Relaxed structures: TaNbV2O10

Shear strain was applied to TaNbV2O10 between [010] and [100]. The strain is the decrease of the right angle between them, in hundredths of a radian. Indices refer to the conventional cell of the ordered crystal (Pm). Only the atoms relaxed in the strained cells.

TaNbV2O10 (Pm), relaxed in PBE (GPAW):
{"group": "Pm", "cell": {"a": 4.035, "b": 3.747, "c": 12.442, "beta": 90.0}, "sites": [["Nb", "1a", 0.922, 0, 0.1487], ["O", "1a", 0.005, 0, 0.6896], ["O", "1a", 0.0075, 0, 0.3201], ["O", "1a", 0.487, 0, 0.1443], ["O", "1a", 0.5088, 0, 0.8521], ["O", "1a", 0.9914, 0, 0.9935], ["O", "1b", 0.0113, 0.5, 0.4919], ["O", "1b", 0.493, 0.5, 0.35], ["O", "1b", 0.5183, 0.5, 0.6439], ["O", "1b", 0.9935, 0.5, 0.8204], ["O", "1b", 0.9954, 0.5, 0.1883], ["Ta", "1b", 0.0651, 0.5, 0.6483], ["V", "1a", 0.9043, 0, 0.8552], ["V", "1b", 0.0974, 0.5, 0.3536]]}

TaNbV2O10 (Pm), relaxed in PW91 (SIESTA):
{"group": "Pm", "cell": {"a": 4.007, "b": 3.739, "c": 12.475, "beta": 90.01}, "sites": [["Nb", "1a", 0.927, 0, 0.148], ["O", "1a", 0.0048, 0, 0.6896], ["O", "1a", 0.0068, 0, 0.3212], ["O", "1a", 0.4796, 0, 0.1437], ["O", "1a", 0.5036, 0, 0.8508], ["O", "1a", 0.9899, 0, 0.9925], ["O", "1b", 0.0121, 0.5, 0.4926], ["O", "1b", 0.4973, 0.5, 0.3503], ["O", "1b", 0.5216, 0.5, 0.6439], ["O", "1b", 0.9938, 0.5, 0.8204], ["O", "1b", 0.9967, 0.5, 0.1901], ["Ta", "1b", 0.0659, 0.5, 0.6478], ["V", "1a", 0.9045, 0, 0.8545], ["V", "1b", 0.0964, 0.5, 0.3545]]}

TaNbV2O10 (Pm), +1.12% shear strain between [010] and [100], relaxed in PBE (GPAW):
14
Lattice="-0.0225 -4.0347 0.0004 -3.7473 -0.021 0 0 -0.0008 -12.4425" pbc="T T T"
O -3.766 -4.022 -12.361
V -3.758 -3.67 -10.64
O -0.019 -2.053 -10.602
O -1.896 -4.02 -10.207
O -3.746 -0.042 -8.581
Ta -1.873 -0.274 -8.067
O -1.88 -2.102 -8.011
O -1.876 -0.056 -6.121
O -1.878 -2 -4.355
V -1.889 -0.404 -4.4
O -3.746 -0.051 -3.983
O -1.896 -4.027 -2.343
Nb -0.022 -3.72 -1.849
O -0.017 -1.965 -1.796

TaNbV2O10 (Pm), +1.12% shear strain between [010] and [100], relaxed in PW91 (SIESTA):
14
Lattice="-0.0225 -4.0071 0.0005 -3.7391 -0.0209 0 0 -0.0006 -12.4749" pbc="T T T"
O -3.759 -3.987 -12.381
V -3.745 -3.645 -10.659
O -0.016 -2.018 -10.613
O -1.893 -3.993 -10.234
O 0 -0.021 -8.603
Ta -1.87 -0.277 -8.081
O -1.878 -2.103 -8.033
O -1.871 -0.06 -6.146
O -1.877 -2.003 -4.369
V -1.893 -0.396 -4.422
O -3.736 -0.048 -4.008
O -1.89 -4.003 -2.371
Nb -3.759 -3.735 -1.844
O -0.013 -1.921 -1.793

TaNbV2O10 (Pm), +2.25% shear strain between [010] and [100], relaxed in PBE (GPAW):
14
Lattice="-0.0453 -4.0347 0.0004 -3.7473 -0.0423 0 0 -0.0008 -12.4425" pbc="T T T"
O -3.786 -4.043 -12.361
V -3.77 -3.691 -10.64
O -0.038 -2.053 -10.603
O -1.919 -4.03 -10.207
O -3.746 -0.063 -8.582
Ta -1.872 -0.284 -8.066
O -1.887 -2.112 -8.011
O -1.879 -0.066 -6.121
O -1.882 -2.011 -4.355
V -1.902 -0.415 -4.399
O -3.745 -0.073 -3.983
O -1.918 -4.037 -2.344
Nb -0.043 -3.721 -1.848
O -0.035 -1.966 -1.795

TaNbV2O10 (Pm), +2.25% shear strain between [010] and [100], relaxed in PW91 (SIESTA):
14
Lattice="-0.0452 -4.0071 0.0005 -3.7391 -0.042 0 0 -0.0006 -12.4749" pbc="T T T"
O -3.777 -4.009 -12.382
V -3.731 -3.665 -10.656
O -0.025 -2.017 -10.613
O -1.914 -4.002 -10.237
O -3.738 -0.061 -8.605
Ta -1.868 -0.285 -8.077
O -1.886 -2.111 -8.034
O -1.876 -0.069 -6.147
O -1.892 -2.015 -4.37
V -1.933 -0.409 -4.42
O -3.737 -0.07 -4.011
O -1.913 -4.016 -2.373
Nb -0.042 -3.717 -1.839
O -0.028 -1.923 -1.794

TaNbV2O10 (Pm), +3.38% shear strain between [010] and [100], relaxed in PBE (GPAW):
14
Lattice="-0.068 -4.0347 0.0004 -3.7473 -0.0635 0 0 -0.0008 -12.4425" pbc="T T T"
O -3.805 -4.065 -12.361
V -3.782 -3.712 -10.639
O -0.058 -2.053 -10.604
O -1.941 -4.04 -10.208
O -3.745 -0.084 -8.583
Ta -1.871 -0.294 -8.065
O -1.894 -2.122 -8.011
O -1.881 -0.076 -6.121
O -1.885 -2.022 -4.356
V -1.914 -0.426 -4.399
O -3.745 -0.094 -3.984
O -1.941 -4.048 -2.345
Nb -0.066 -3.721 -1.847
O -0.053 -1.967 -1.794

TaNbV2O10 (Pm), +3.38% shear strain between [010] and [100], relaxed in PW91 (SIESTA):
14
Lattice="-0.0678 -4.0071 0.0005 -3.7391 -0.0631 0 0 -0.0006 -12.4749" pbc="T T T"
O -3.798 -4.031 -12.382
V -3.742 -3.686 -10.655
O -0.043 -2.017 -10.614
O -1.938 -4.014 -10.239
O -3.738 -0.082 -8.606
Ta -1.869 -0.295 -8.074
O -1.895 -2.121 -8.035
O -1.877 -0.08 -6.147
O -1.896 -2.026 -4.37
V -1.944 -0.42 -4.419
O -3.737 -0.09 -4.012
O -1.935 -4.027 -2.374
Nb -0.064 -3.717 -1.837
O -0.041 -1.923 -1.794
